Relaxed structures: InGa2AlO6

One point defect at a time was put into InGa2AlO6: O vacancy (site 2 of 2); In vacancy; Al-on-In antisite. The perfect cell has 40 atoms. Its lattice was held, and the atoms relaxed.

A neutral O vacancy (site 2 of 2) in InGa2AlO6 (R3), 40-atom cell, relaxed in PBEsol (VASP):
39
Lattice="-5.0783 -2.932 4.5466 -5.0783 2.932 -4.5466 0 -5.864 -4.5466" pbc="T T T"
Ga -5.09 -2.949 -7.212
O -4.252 -4.195 -5.67
O -6.529 -3.037 -5.587
O -4.501 -1.617 -5.506
Ga -2.523 -4.435 -4.84
Ga -5.052 0.083 -4.839
Ga -7.653 -4.364 -4.744
Al -5.02 -3.084 -4.406
O -3.331 -5.813 -3.473
O -3.392 -3.017 -3.463
O -3.496 0.03 -3.46
O -5.944 1.402 -3.469
O -8.416 -5.796 -3.394
O -0.921 -4.374 -3.448
O -5.98 -4.327 -3.404
O -8.464 -3.017 -3.439
Ga -7.362 -1.459 -2.915
Ga -2.557 -1.444 -2.652
Ga -5.097 -5.867 -2.623
In -2.547 -4.402 -1.905
In -5.182 -0.059 -1.937
In -7.652 -4.355 -1.828
O -4.271 -7.049 -1.075
O -6.554 -5.968 -1.066
O -4.45 -4.556 -1.063
O -9.049 -1.568 -1.058
O -3.993 -1.586 -1.124
O -1.892 -0.172 -1.101
O -6.766 -2.659 -1.037
O -1.712 -2.692 -1.049
O -7.005 -0.074 -0.962
Ga -5.069 -2.934 -0.245
Al -5.096 -5.857 0.223
Al -2.56 -1.46 0.195
Al -7.61 -1.438 0.189
O -5.876 -4.37 1.108
O -3.469 -2.89 1.057
O -5.917 -1.54 1.111
In -5.02 -2.951 2.641

A neutral Al-on-In antisite in InGa2AlO6 (R3), 40-atom cell, relaxed in PBEsol (VASP):
{"group": "R3", "cell": {"a": 10.157, "c": 13.64}, "sites": [["Al", "3a", 0, 0, 0.3508], ["Al", "3a", 0, 0, 0.8526], ["Al", "9b", 0.1656, 0.8315, 0.6832], ["Ga", "3a", 0, 0, 0.1399], ["Ga", "3a", 0, 0, 0.6485], ["Ga", "9b", 0.0073, 0.5024, 0.6448], ["Ga", "9b", 0.1686, 0.3394, 0.4736], ["In", "9b", 0.1661, 0.8325, 0.1939], ["O", "9b", 0.005, 0.8293, 0.0808], ["O", "9b", 0.0051, 0.3269, 0.0776], ["O", "9b", 0.0074, 0.8523, 0.7524], ["O", "9b", 0.0293, 0.6853, 0.59], ["O", "9b", 0.0314, 0.1875, 0.5889], ["O", "9b", 0.1522, 0.0158, 0.2544], ["O", "9b", 0.1667, 0.6716, 0.0812], ["O", "9b", 0.1726, 0.4897, 0.582]]}
